Computed properties of SbCoF6 (R-3)

This crystal was modelled from BiRhF6 (R-3) by replacing Bi by Sb, then replacing Rh by Co.

We optimised the atoms and lattice with plane-wave r2SCAN in our DFT code, keeping the symmetry. We then ran PBEsol+SOC (VASP) on the result. For comparison we relaxed it with PBEsol (our DFT code).

Computing times, on virtual CPUs of a shared AMD EPYC server
Method | k-points | One run
r2SCAN (our DFT code) | 9×9×9 | 2.1 min on 1 CPU
PBEsol (our DFT code) | 9×9×9 | 1.9 min on 1 CPU
PBEsol+SOC (VASP) | 9×9×9 | not given
r2SCAN (our DFT code, second run) | 9×9×9 | 71 s on 1 CPU
HSE06 (VASP) | 5×5×5 | not given
PBEsol+DMFT (w2dynamics) | 8×8×8 | not given
One run is the wall time to compute the 8-atom cell from scratch, at fixed geometry with those k-points, plus any analysis of its bands, orbitals and charges, which differs between methods. DMFT's k-points and times are for primitive cells, which can have fewer atoms, and one run covers its bands and all the iterations of its loop.

A machine-learned potential finds that this structure, once disturbed, distorts and gains at least 18 meV per atom. r2SCAN often misses the gap of magnetic compounds like this one. The density of states is a broadened average over interpolated bands, and can be 20% or more from the value at the Fermi level itself. Bulk SbCoF6 was computed with parallel spins. At its relaxed geometry under PBEsol, the lower of two antiparallel starts ends about 50 meV per magnetic atom higher, and no other order was tried. A review of the runs doubts the band gap, density of states and highest phonon at Γ from r2SCAN (our DFT code) and r2SCAN (our DFT code, second run), as the run may have ended in a false, metastable or unconverged electronic or spin state.

The crystal is trigonal, R-3 (No. 148, hexagonal axes), with a = 5.301 Å, c = 14.112 Å. Its sites are F 18f (0.0091, 0.3870, 0.2476); Co 3b (0, 0, 1/2); Sb 3a (0, 0, 0).

At 0 K, r2SCAN finds it unstable, with imaginary vibration at the zone centre (down to 69i cm⁻¹).

Formation energy (eV/atom): r2SCAN gives −2.244, PBEsol gives −1.988
Spin moment per atom (μB): r2SCAN gives 0.36, PBEsol gives 0.35, PBEsol+SOC gives 0.34
Volume per atom (Å³): r2SCAN gives 14.31, PBEsol gives 15.41
Density of states at E_F (states/eV per atom): r2SCAN gives 0.58, PBEsol gives 0.99, PBEsol+SOC gives 0.92
Highest phonon at Γ (cm⁻¹): r2SCAN gives 566, PBEsol gives 459

It has no band gap in r2SCAN, and the states at the Fermi level are mainly Co d. The hybrid HSE06 in our DFT code has no result, as its electronic state failed the program's own checks. Dynamical mean-field theory (PBEsol+DMFT in w2dynamics; U = 8.1 eV and J = 0.88 eV on Co d; a static U of 12 eV on F p and 2 eV on Sb p) describes the paramagnet at 600 K. Such results depend on U and J, and some true Mott insulators stay metals. The paramagnet is a metal whose carriers scatter off the localised d electrons of Co, so no mass enhancement is given. It has unscreened d moments of up to 2.9 μB.